Monoclinic Ca6AuAl from first principles

The starting structure is that of Li3Hg (I4/mmm), with Hg replaced by equal parts of Au and Al and Li replaced by Ca in one ordered arrangement.

How was it computed?
PBE: plane-wave DFT (VASP), gave the structure
PET-OMAD-S: machine-learned potential, relaxed for itself

Computing times, on virtual CPUs of a shared server
Method | k-points | One run
PBE (VASP) | 7×7×5 | 4.5 min on 2 CPUs
r2SCAN+rVV10 (VASP) | 7×7×5 | 14 min on 6 CPUs
PET-OMAD-S | n/a | under 1 s on 1 CPU
One run is the wall time to compute the 8-atom cell from scratch, at fixed geometry with those k-points, plus any analysis of its bands, orbitals and charges, which differs between methods.

A machine-learned potential finds that this structure, once disturbed, distorts and gains at least 32 meV per atom. The density of states is a broadened average over interpolated bands, and can be 20% or more from the value at the Fermi level itself.

Where are the atoms?
The crystal is monoclinic (C2/m). Its primitive cell in fractional coordinates:
a, b, c = 6.939, 6.939, 7.868 Å; α, β, γ = 106.33°, 106.33°, 48.08°
Al 0 0 0
Ca 0.8073 0.8073 0.6456
Ca 0.201 0.201 0.8441
Ca 0.5014 0.5014 0.7466
Ca 0.799 0.799 0.1559
Ca 0.1927 0.1927 0.3544
Ca 0.4986 0.4986 0.2534
Au 0 0 0.5

What is known of its stability?
At 0 K, PET-OMAD-S finds it unstable, with imaginary vibration at the zone centre (down to 36i cm⁻¹).

What does the calculation predict?
Method | Formation energy (eV/atom) | Volume per atom (Å³) | Bulk modulus (GPa) | Density of states at E_F (states/eV per atom)
PBE | −0.204 | 33.52 | n/a | 1.02
PET-OMAD-S | −0.191 | 32.07 | 23 | n/a

It has no band gap in PBE.